Relaxed structures: Fe3N2

A uniaxial stress strained Fe3N2 along [100]. Positive strain is tensile. The atoms and the rest of the lattice relaxed, so that the only stress is the imposed one.

Fe3N2 (I4/mmm), spin-polarized, not the ground state, relaxed in r2SCAN (our DFT code) (doubtful: the cells may be in different spin or electronic states, so their differences needn't come from the stated change):
{"group": "I4/mmm", "cell": {"a": 2.91, "c": 11.617}, "sites": [["Fe", "2a", 0, 0, 0], ["Fe", "4e", 0, 0, 0.3379], ["N", "4e", 0, 0, 0.1593]]}

Fe3N2 (I4/mmm), spin-polarized, not the ground state, relaxed in PBEsol (our DFT code):
{"group": "I4/mmm", "cell": {"a": 2.803, "c": 11.169}, "sites": [["Fe", "2a", 0, 0, 0], ["Fe", "4e", 0, 0, 0.3452], ["N", "4e", 0, 0, 0.1622]]}

Fe3N2 (I4/mmm), spin-polarized, not the ground state, relaxed in BEEF-vdW (VASP):
{"group": "I4/mmm", "cell": {"a": 2.878, "c": 11.554}, "sites": [["Fe", "2a", 0, 0, 0], ["Fe", "4e", 0, 0, 0.3412], ["N", "4e", 0, 0, 0.1604]]}

Fe3N2 (started in I4/mmm), spin-polarized, not the ground state, relaxed in HSE06 (our DFT code):
{"group": "P4/mmm", "cell": {"a": 2.974, "c": 11.803}, "sites": [["Fe", "1a", 0, 0, 0], ["Fe", "1d", 0.5, 0.5, 0.5], ["Fe", "2g", 0, 0, 0.3363], ["Fe", "2h", 0.5, 0.5, 0.1636], ["N", "2g", 0, 0, 0.1595], ["N", "2h", 0.5, 0.5, 0.3405]]}

Fe3N2 (I4/mmm), -0.75% uniaxial strain along [100], spin-polarized, not the ground state, relaxed in r2SCAN (our DFT code) (doubtful: the cells may be in different spin or electronic states, so their differences needn't come from the stated change):
{"group": "Immm", "cell": {"a": 2.888, "b": 2.889, "c": 11.697}, "sites": [["Fe", "2a", 0, 0, 0], ["Fe", "4i", 0, 0, 0.3387], ["N", "4i", 0, 0, 0.1586]]}

Fe3N2 (I4/mmm), +0.75% uniaxial strain along [100], spin-polarized, not the ground state, relaxed in r2SCAN (our DFT code) (doubtful: the cells may be in different spin or electronic states, so their differences needn't come from the stated change):
{"group": "Immm", "cell": {"a": 2.9, "b": 2.931, "c": 11.631}, "sites": [["Fe", "2a", 0, 0, 0], ["Fe", "4i", 0, 0, 0.3382], ["N", "4i", 0, 0, 0.1589]]}

Fe3N2 (I4/mmm), +0.75% uniaxial strain along [100], spin-polarized, not the ground state, relaxed in PBEsol (our DFT code):
{"group": "Immm", "cell": {"a": 2.792, "b": 2.824, "c": 11.159}, "sites": [["Fe", "2a", 0, 0, 0], ["Fe", "4i", 0, 0, 0.3452], ["N", "4i", 0, 0, 0.1622]]}

Fe3N2 (I4/mmm), +0.75% uniaxial strain along [100], spin-polarized, not the ground state, relaxed in BEEF-vdW (VASP):
{"group": "Immm", "cell": {"a": 2.872, "b": 2.898, "c": 11.54}, "sites": [["Fe", "2a", 0, 0, 0], ["Fe", "4i", 0, 0, 0.3412], ["N", "4i", 0, 0, 0.1605]]}

Fe3N2 (I4/mmm), +0.75% uniaxial strain along [100], spin-polarized, not the ground state, relaxed in HSE06 (our DFT code):
{"group": "Immm", "cell": {"a": 2.967, "b": 2.997, "c": 11.788}, "sites": [["Fe", "2a", 0, 0, 0], ["Fe", "4i", 0, 0, 0.3363], ["N", "4i", 0, 0, 0.1596]]}

Fe3N2 (I4/mmm), +1.5% uniaxial strain along [100], spin-polarized, not the ground state, relaxed in r2SCAN (our DFT code) (doubtful):
{"group": "Immm", "cell": {"a": 2.88, "b": 2.953, "c": 11.624}, "sites": [["Fe", "2a", 0, 0, 0], ["Fe", "4i", 0, 0, 0.3386], ["N", "4i", 0, 0, 0.1589]]}

Fe3N2 (I4/mmm), +1.5% uniaxial strain along [100], spin-polarized, not the ground state, relaxed in PBEsol (our DFT code):
{"group": "Immm", "cell": {"a": 2.782, "b": 2.845, "c": 11.149}, "sites": [["Fe", "2a", 0, 0, 0], ["Fe", "4i", 0, 0, 0.3452], ["N", "4i", 0, 0, 0.1623]]}

Fe3N2 (I4/mmm), +1.5% uniaxial strain along [100], spin-polarized, not the ground state, relaxed in BEEF-vdW (VASP):
{"group": "Immm", "cell": {"a": 2.864, "b": 2.92, "c": 11.523}, "sites": [["Fe", "2a", 0, 0, 0], ["Fe", "4i", 0, 0, 0.3413], ["N", "4i", 0, 0, 0.1606]]}

Fe3N2 (I4/mmm), +1.5% uniaxial strain along [100], spin-polarized, not the ground state, relaxed in HSE06 (our DFT code):
{"group": "Immm", "cell": {"a": 2.96, "b": 3.019, "c": 11.774}, "sites": [["Fe", "2a", 0, 0, 0], ["Fe", "4i", 0, 0, 0.3362], ["N", "4i", 0, 0, 0.1597]]}

Fe3N2 (I4/mmm), +1.5% uniaxial strain along [100], other dimensions held, spin-polarized, not the ground state, relaxed in r2SCAN (our DFT code) (doubtful: the cells may be in different spin or electronic states, so their differences needn't come from the stated change):
{"group": "Immm", "cell": {"a": 2.909, "b": 2.953, "c": 11.617}, "sites": [["Fe", "2a", 0, 0, 0], ["Fe", "4i", 0, 0, 0.3382], ["N", "4i", 0, 0, 0.159]]}

Fe3N2 (I4/mmm), +1.5% uniaxial strain along [100], other dimensions held, spin-polarized, not the ground state, relaxed in PBEsol (our DFT code):
{"group": "Immm", "cell": {"a": 2.803, "b": 2.845, "c": 11.169}, "sites": [["Fe", "2a", 0, 0, 0], ["Fe", "4i", 0, 0, 0.3449], ["N", "4i", 0, 0, 0.1621]]}

Fe3N2 (I4/mmm), +1.5% uniaxial strain along [100], other dimensions held, spin-polarized, not the ground state, relaxed in BEEF-vdW (VASP):
{"group": "Immm", "cell": {"a": 2.877, "b": 2.92, "c": 11.574}, "sites": [["Fe", "2a", 0, 0, 0], ["Fe", "4i", 0, 0, 0.3393], ["N", "4i", 0, 0, 0.1602]]}

Fe3N2 (I4/mmm), +1.5% uniaxial strain along [100], other dimensions held, spin-polarized, not the ground state, relaxed in HSE06 (our DFT code):
{"group": "Immm", "cell": {"a": 2.974, "b": 3.019, "c": 11.802}, "sites": [["Fe", "2a", 0, 0, 0], ["Fe", "4i", 0, 0, 0.3358], ["N", "4i", 0, 0, 0.1596]]}
